Crystal record: Cu2GaScTe4 (I-4)

Cu2GaScTe4 was derived from Cu2GaAlTe4 (I-4) by replacing Al by Sc.

How was it computed?
The geometry is from PBEsol (GPAW, 550 eV cutoff) under symmetry constraints. Single-point runs followed with G0W0@r2SCAN (VASP) and the hybrid DD-RSH-CAM+SOC (our DFT code).

Computing times, on virtual CPUs of a shared AMD EPYC server
Method | k-points | One run
PBEsol (GPAW) | 9×9×9 | not given
mBEEF (VASP) | 9×9×9 | not given
r2SCAN (VASP) | 9×9×9 | not given
DD-RSH-CAM+SOC (our DFT code) | 5×5×5 | 6.7 min on 16 CPUs
HSE06 (our DFT code) | 9×9×9 | 4.6 min on 16 CPUs
G0W0@r2SCAN (VASP) | 3×3×3 | not given
evGW@r2SCAN (VASP) | 3×3×3 | not given
One run is the wall time to compute the 8-atom cell from scratch, at fixed geometry with those k-points, plus any analysis of its bands, orbitals and charges, which differs between methods. One run of DD-RSH-CAM+SOC (our DFT code) leaves out the run for its permittivity.

The G0W0@r2SCAN k-mesh misses a band edge, which was reached by a step of 0.26 eV along the PBEsol bands. DD-RSH-CAM is a range-separated dielectric-dependent hybrid on PBE, with full exact exchange at short range and a share 1/ε∞ at long range. Its range is here the published mean, and isn't fitted. By the cell's electronic permittivity in r2SCAN, 1/ε∞ is 9.5%.

What does the calculation predict?
Property | Method and value
Band gap (eV) | PBEsol gives 0.67, G0W0@r2SCAN gives 1.29, DD-RSH-CAM+SOC gives 1.42
Formation energy (eV/atom) | PBEsol gives −0.394
Volume per atom (Å³) | PBEsol gives 28.12
Harmonic-mean electron mass (m_e) | PBEsol gives 0.563

In PBEsol the gap is indirect; the valence edge is mainly Cu d, Te p and Sc d. evGW@r2SCAN tends to overestimate gaps. The self-consistent evGW@r2SCAN in the program VASP gives a band gap of 1.56 eV. r2SCAN in the program VASP disagrees on the formation energy, giving −0.542 eV/atom.

What is known of its stability?
At 0 K, the machine-learned potential MACE-MPA-0 finds no imaginary vibration in a supercell of 64 atoms.

Where are the atoms?
{"space_group": "I-4 (No. 82)", "abc_angstrom": [6.048, 6.048, 12.303], "angles": [90, 90, 90], "sites": [["Sc", "2c", 0, 0.5, 0.25], ["Cu", "2a", 0, 0, 0], ["Cu", "2d", 0.5, 0, 0.25], ["Ga", "2b", 0, 0, 0.5], ["Te", "8g", 0.2717, 0.2398, 0.3793]]}